Relaxed structures from a DFT study of 3C-SiC (F-43m) with Bi on 0.926% of the Si sites (4.5×10²⁰ cm⁻³); periodic array of neutral dopants, at the undoped r2SCAN lattice

They can include metastable forms, forms that only their symmetry keeps from distorting, and reference structures, such as a clean host or a free molecule. Many lattices were held, and may come from another functional.

A doped cell (1 Bi, 108 C and 107 Si atoms), relaxed in r2SCAN on the undoped crystal's lattice:
216
Lattice="13.07 0 0 0 13.07 0 0 0 13.07" pbc="T T T"
Bi 0 0 0
Si 4.364 0 0
Si 8.706 0 0
Si 2.234 2.234 -0.001
Si 6.535 2.181 0
Si 10.836 2.234 0.001
Si 0 4.364 0
Si 4.374 4.374 0
Si 8.696 4.374 0
Si 2.181 6.535 0
Si 6.535 6.535 0
Si 10.889 6.535 0
Si 0 8.706 0
Si 4.374 8.696 0
Si 8.696 8.696 0
Si 2.234 10.836 0.001
Si 10.836 10.836 -0.001
Si 6.535 10.889 0
C 5.447 1.09 1.09
C 9.801 1.09 1.09
C 3.298 3.298 1.097
C 7.622 3.271 1.09
C 11.98 3.269 1.09
C 1.09 5.447 1.09
C 9.799 5.448 1.09
C 5.453 5.453 1.092
C 3.271 7.622 1.09
C 7.617 7.617 1.092
C 11.98 7.623 1.09
C 1.09 9.801 1.09
C 5.448 9.799 1.09
C 9.772 9.772 1.097
C 3.269 11.98 1.09
C 7.623 11.98 1.09
C 1.236 1.236 1.236
C 11.834 11.834 1.236
Si 2.234 -0.001 2.234
Si 6.535 0 2.181
Si 10.836 0.001 2.234
Si -0.001 2.234 2.234
Si 4.371 2.186 2.186
Si 8.706 2.184 2.184
Si 2.186 4.371 2.186
Si 6.536 4.361 2.182
Si 10.886 4.364 2.184
Si 0 6.535 2.181
Si 4.361 6.536 2.182
Si 8.709 6.534 2.182
Si 2.184 8.706 2.184
Si 6.534 8.709 2.182
Si 10.884 8.699 2.186
Si 0.001 10.836 2.234
Si 4.364 10.886 2.184
Si 8.699 10.884 2.186
C 3.298 1.097 3.298
C 7.622 1.09 3.271
C 11.98 1.09 3.269
C 1.097 3.298 3.298
C 5.451 3.272 3.272
C 9.8 3.27 3.27
C 7.624 5.446 3.27
C 11.98 5.448 3.271
C 3.272 5.451 3.272
C 1.09 7.622 3.271
C 5.446 7.624 3.27
C 9.798 7.619 3.272
C 3.27 9.8 3.27
C 7.619 9.798 3.272
C 11.973 9.772 3.298
C 1.09 11.98 3.269
C 5.448 11.98 3.271
C 9.772 11.973 3.298
Si 0 0 4.364
Si 4.374 0 4.374
Si 8.696 0 4.374
Si 2.186 2.186 4.371
Si 6.536 2.182 4.361
Si 10.886 2.184 4.364
Si 0 4.374 4.374
Si 4.36 4.36 4.36
Si 8.71 4.36 4.36
Si 2.182 6.536 4.361
Si 6.535 6.535 4.359
Si 10.888 6.534 4.361
Si 0 8.696 4.374
Si 4.36 8.71 4.36
Si 8.71 8.71 4.36
Si 2.184 10.886 4.364
Si 6.534 10.888 4.361
Si 10.884 10.884 4.371
C 1.09 1.09 5.447
C 9.799 1.09 5.448
C 7.624 3.27 5.446
C 11.98 3.271 5.448
C 5.447 5.447 5.447
C 9.8 5.446 5.446
C 3.27 7.624 5.446
C 7.623 7.623 5.447
C 1.09 9.799 5.448
C 5.446 9.8 5.446
C 3.271 11.98 5.448
C 11.98 11.98 5.447
C 5.453 1.092 5.453
C 3.272 3.272 5.451
C 1.092 5.453 5.453
C 11.978 7.617 5.453
C 9.798 9.798 5.451
C 7.617 11.978 5.453
Si 2.181 0 6.535
Si 6.535 0 6.535
Si 10.889 0 6.535
Si 0 2.181 6.535
Si 4.361 2.182 6.536
Si 8.709 2.182 6.534
Si 2.182 4.361 6.536
Si 6.535 4.359 6.535
Si 10.888 4.361 6.534
Si 0 6.535 6.535
Si 4.359 6.535 6.535
Si 8.711 6.535 6.535
Si 2.182 8.709 6.534
Si 6.535 8.711 6.535
Si 10.888 8.709 6.536
Si 0 10.889 6.535
Si 4.361 10.888 6.534
Si 8.709 10.888 6.536
C 3.271 1.09 7.622
C 7.617 1.092 7.617
C 11.98 1.09 7.623
C 1.09 3.271 7.622
C 5.446 3.27 7.624
C 9.798 3.272 7.619
C 3.27 5.446 7.624
C 7.623 5.447 7.623
C 11.978 5.453 7.617
C 1.092 7.617 7.617
C 5.447 7.623 7.623
C 9.8 7.624 7.624
C 3.272 9.798 7.619
C 7.624 9.8 7.624
C 11.98 9.799 7.622
C 1.09 11.98 7.623
C 5.453 11.978 7.617
C 9.799 11.98 7.622
Si 0 0 8.706
Si 4.374 0 8.696
Si 8.696 0 8.696
Si 2.184 2.184 8.706
Si 6.534 2.182 8.709
Si 10.884 2.186 8.699
Si 0 4.374 8.696
Si 4.36 4.36 8.71
Si 8.71 4.36 8.71
Si 2.182 6.534 8.709
Si 6.535 6.535 8.711
Si 10.888 6.536 8.709
Si 0 8.696 8.696
Si 4.36 8.71 8.71
Si 8.71 8.71 8.71
Si 2.186 10.884 8.699
Si 6.536 10.888 8.709
Si 10.886 10.886 8.706
C 1.09 1.09 9.801
C 5.448 1.09 9.799
C 9.772 1.097 9.772
C 3.27 3.27 9.8
C 7.619 3.272 9.798
C 11.973 3.298 9.772
C 1.09 5.448 9.799
C 5.446 5.446 9.8
C 9.798 5.451 9.798
C 3.272 7.619 9.798
C 7.624 7.624 9.8
C 11.98 7.622 9.799
C 1.097 9.772 9.772
C 5.451 9.798 9.798
C 9.8 9.8 9.8
C 3.298 11.973 9.772
C 7.622 11.98 9.799
C 11.98 11.98 9.801
Si 2.234 0.001 10.836
Si 10.836 -0.001 10.836
Si 0.001 2.234 10.836
Si -0.001 10.836 10.836
Si 6.535 0 10.889
Si 4.364 2.184 10.886
Si 8.699 2.186 10.884
Si 2.184 4.364 10.886
Si 6.534 4.361 10.888
Si 10.884 4.371 10.884
Si 0 6.535 10.889
Si 4.361 6.534 10.888
Si 8.709 6.536 10.888
Si 2.186 8.699 10.884
Si 6.536 8.709 10.888
Si 10.886 8.706 10.886
Si 4.371 10.884 10.884
Si 8.706 10.886 10.886
C 11.834 1.236 11.834
C 1.236 11.834 11.834
C 3.269 1.09 11.98
C 7.623 1.09 11.98
C 1.09 3.269 11.98
C 5.448 3.271 11.98
C 9.772 3.298 11.973
C 3.271 5.448 11.98
C 11.98 5.447 11.98
C 7.617 5.453 11.978
C 1.09 7.623 11.98
C 5.453 7.617 11.978
C 9.799 7.622 11.98
C 3.298 9.772 11.973
C 7.622 9.799 11.98
C 11.98 9.801 11.98
C 5.447 11.98 11.98
C 9.801 11.98 11.98
